Relaxed structures: MoCr2Si6

In MoCr2Si6, one Mo atom in 4 was replaced by V or Ta. All runs used one cell of 36 atoms, in which the atoms and the lattice relaxed.

V substituting for Mo in MoCr2Si6 (C222), 1 in 4, relaxed in PBE (GPAW):
{"group": "F222", "cell": {"a": 9.011, "b": 12.843, "c": 15.518}, "sites": [["Cr", "16k", 0.1245, 0.168, 0.8752], ["Cr", "16k", 0.125, 0.1676, 0.3748], ["Mo", "4a", 0, 0, 0], ["Mo", "8i", 0.25, 0, 0.25], ["Si", "8g", 0, 0, 0.1666], ["Si", "8g", 0, 0, 0.3354], ["Si", "16k", 0.122, 0.1692, 0.2077], ["Si", "16k", 0.1221, 0.1692, 0.7078], ["Si", "16k", 0.1256, 0.1669, 0.5417], ["Si", "16k", 0.1281, 0.1699, 0.0418], ["Si", "16k", 0.2471, 0.0001, 0.418], ["V", "4b", 0, 0, 0.5]]}

Ta substituting for Mo in MoCr2Si6 (C222), 1 in 4, spin-polarized, relaxed in PBE (GPAW):
{"group": "F222", "cell": {"a": 9.074, "b": 12.884, "c": 15.595}, "sites": [["Cr", "16k", 0.1228, 0.1684, 0.8748], ["Cr", "16k", 0.126, 0.1673, 0.3743], ["Mo", "4a", 0, 0, 0], ["Mo", "8i", 0.25, 0.0006, 0.75], ["Si", "8g", 0, 0, 0.1666], ["Si", "8g", 0, 0, 0.3321], ["Si", "16k", 0.1215, 0.1695, 0.7082], ["Si", "16k", 0.1229, 0.1694, 0.2079], ["Si", "16k", 0.127, 0.1694, 0.0428], ["Si", "16k", 0.13, 0.1702, 0.5425], ["Si", "16k", 0.2488, 0.0012, 0.9167], ["Ta", "4b", 0, 0, 0.5]]}
